Relaxed structures: MoPt9In2

One point defect at a time was put into MoPt9In2: Pt vacancy (site 2 of 4); Pt vacancy (site 3 of 4). The perfect cell has 24 atoms. Its lattice was held, and the atoms relaxed.

A neutral Pt vacancy (site 2 of 4) in MoPt9In2 (P4/mmm), 24-atom cell, relaxed in r2SCAN:
{"group": "Fmmm", "cell": {"a": 7.964, "b": 7.964, "c": 24.015}, "sites": [["In", "16n", 0.2329, 0, 0.4211], ["Mo", "8d", 0.25, 0, 0.25], ["Pt", "4a", 0, 0, 0], ["Pt", "8c", 0, 0.25, 0.25], ["Pt", "8e", 0.25, 0.25, 0], ["Pt", "8i", 0, 0, 0.1723], ["Pt", "8i", 0, 0, 0.3295], ["Pt", "16j", 0.25, 0.25, 0.1706], ["Pt", "16m", 0, 0.2415, 0.085]]}

A neutral Pt vacancy (site 2 of 4) in MoPt9In2 (P4/mmm), 24-atom cell, relaxed in PBEsol:
{"group": "Fmmm", "cell": {"a": 7.923, "b": 7.923, "c": 23.879}, "sites": [["In", "16n", 0.2319, 0, 0.4211], ["Mo", "8d", 0.25, 0, 0.25], ["Pt", "4a", 0, 0, 0], ["Pt", "8c", 0, 0.25, 0.25], ["Pt", "8e", 0.25, 0.25, 0], ["Pt", "8i", 0, 0, 0.1722], ["Pt", "8i", 0, 0, 0.3295], ["Pt", "16j", 0.25, 0.25, 0.1705], ["Pt", "16m", 0, 0.24, 0.0852]]}

A neutral Pt vacancy (site 3 of 4) in MoPt9In2 (P4/mmm), 24-atom cell, relaxed in r2SCAN:
{"group": "I4mm", "cell": {"a": 5.632, "c": 24.015}, "sites": [["In", "4b", 0, 0.5, 0.1677], ["In", "4b", 0, 0.5, 0.333], ["Mo", "4b", 0, 0.5, 0.4989], ["Pt", "2a", 0, 0, 0.002], ["Pt", "2a", 0, 0, 0.1664], ["Pt", "2a", 0, 0, 0.4985], ["Pt", "2a", 0, 0, 0.6628], ["Pt", "2a", 0, 0, 0.8353], ["Pt", "8c", 0.2485, 0.2485, 0.2511], ["Pt", "8c", 0.249, 0.249, 0.9207], ["Pt", "8c", 0.2499, 0.2499, 0.5783]]}

A neutral Pt vacancy (site 3 of 4) in MoPt9In2 (P4/mmm), 24-atom cell, relaxed in PBEsol:
{"group": "I4mm", "cell": {"a": 5.602, "c": 23.879}, "sites": [["In", "4b", 0, 0.5, 0.1675], ["In", "4b", 0, 0.5, 0.3331], ["Mo", "4b", 0, 0.5, 0.499], ["Pt", "2a", 0, 0, 0.0018], ["Pt", "2a", 0, 0, 0.1663], ["Pt", "2a", 0, 0, 0.4987], ["Pt", "2a", 0, 0, 0.663], ["Pt", "2a", 0, 0, 0.8352], ["Pt", "8c", 0.2487, 0.2487, 0.251], ["Pt", "8c", 0.249, 0.249, 0.9207], ["Pt", "8c", 0.2499, 0.2499, 0.5784]]}
